Magnetic moments of BaFeBO4 (Cccm)

The starting structure is that of CaAlBO4 (Ccc2), with Al replaced by Fe, and Ca replaced by Ba.

VASP relaxed the atoms and the lattice in PBE+U, with PBE PAW potentials (B, O, Fe_pv, Ba_sv_GW), a 520 eV cutoff, Gaussian smearing of 0.05 eV, U = 5.3 eV on Fe d and 3×3×4 k-points along the computed cell's own vectors. r2SCAN was run once at that geometry, with no U, from the same starting spins. The spins are collinear and spin–orbit coupling is left out, so no moment has an orbital part. An atom's moment is the part within a sphere round it, so the atoms' moments needn't add up to the cell's. In a test, such moments on V to Ni lay typically 0.2 to 0.4 μB from measured ordered moments. In a test, a search of spin orders like the one below ended with antiparallel spins for three in four known antiferromagnets, and with parallel ones for seven in eight ferromagnets.

Computing times, on virtual CPUs of a shared Intel Xeon server
Method | k-points | Work | Runs | Total CPU time
PBE+U (VASP) | 3×3×4 | 1 cell of 28 atoms, relaxed | 6 | 5.4 h
r2SCAN (VASP) | 3×3×4 | 1 cell of 28 atoms, fixed geometry | 1 | 1.9 h
A total includes any relaxation, mostly from another method's geometry, and further runs for band edges, spin states, other properties or references, whose cells and meshes can differ.

The PBE+U formation energy is against the pure elements, each relaxed by the same method but with no U on Fe. It includes the fitted corrections of Wang et al. (2021) that the Materials Project uses: −0.687 eV for each O and −2.256 eV for each Fe. In a test on known compounds, such values lay typically 0.05 eV per atom from measured enthalpies, and over 0.18 in one case of ten. It doesn't show whether the crystal is stable against other compounds.

The crystal is orthorhombic (Cccm). Its 28-atom cell in extended XYZ format, in Å:
28
Lattice="4.6397 -8.3167 0 4.6397 8.3167 0 0 0 6.2059" pbc="T T T"
B 6.783 -1.786 3.206
B 2.496 -1.786 0.103
B 6.783 1.786 0.103
B 2.496 1.786 3.206
O 6.177 2.135 1.311
O 4.286 4.212 0.103
O 6.177 2.135 5.101
O 3.103 -2.135 5.101
O 6.177 -2.135 1.998
O 3.103 2.135 1.998
O 4.994 4.212 3.206
O 1.306 1.092 3.206
O 6.177 -2.135 4.414
O 4.994 -4.212 0.103
O 7.974 -1.092 3.206
O 4.286 -4.212 3.206
O 1.306 -1.092 0.103
O 3.103 -2.135 1.311
O 3.103 2.135 4.414
O 7.974 1.092 0.103
Fe 4.64 -3.233 1.655
Fe 4.64 3.233 1.655
Fe 4.64 3.233 4.758
Fe 4.64 -3.233 4.758
Ba 1.35 1.614 0.103
Ba 1.35 -1.614 3.206
Ba 7.929 -1.614 0.103
Ba 7.929 1.614 3.206

Spin moments in μB, in the same order of atoms:
PBE+U: 0.00 0.00 0.00 0.00 −0.10 0.00 0.10 −0.10 0.10 −0.10 0.00 0.00 −0.10 0.00 0.00 0.00 0.00 0.10 0.10 0.00 4.18 −4.18 4.18 −4.18 0.00 0.00 0.00 0.00
r2SCAN: 0.00 0.00 0.00 0.00 −0.13 0.00 0.13 −0.13 0.13 −0.13 0.00 0.00 −0.13 0.00 0.00 0.00 0.00 0.13 0.13 0.00 3.94 −3.94 3.94 −3.94 0.00 0.00 0.00 0.00

Net spin moment of the 28-atom cell: PBE+U gives 0.00 μB, r2SCAN gives 0.00 μB
Formation energy: PBE+U gives −2.651 eV/atom
Volume: PBE+U gives 17.10 Å³ per atom

In PBE+U the state given has antiparallel spins that cancel, and a gap at the computed k-points. Its spins started with sizes of 5 μB on Fe. The crystal was first relaxed from a start with parallel spins, and two other patterns of signs were then tried at that geometry. The lower lay 153 meV per atom of Fe below the first state, so it was relaxed in its turn and is the one given. The first had parallel spins, with a net moment of 20.00 μB for this cell. An order that wasn't tried may lie lower. The relaxation kept the symmetry of the atoms and their starting spins. Any distortions of under 0.02 Å were then averaged out. The crystal started in the space group Ccc2 and ended in Cccm. That change may belong to this one state at 0 K, and need not be seen in a sample.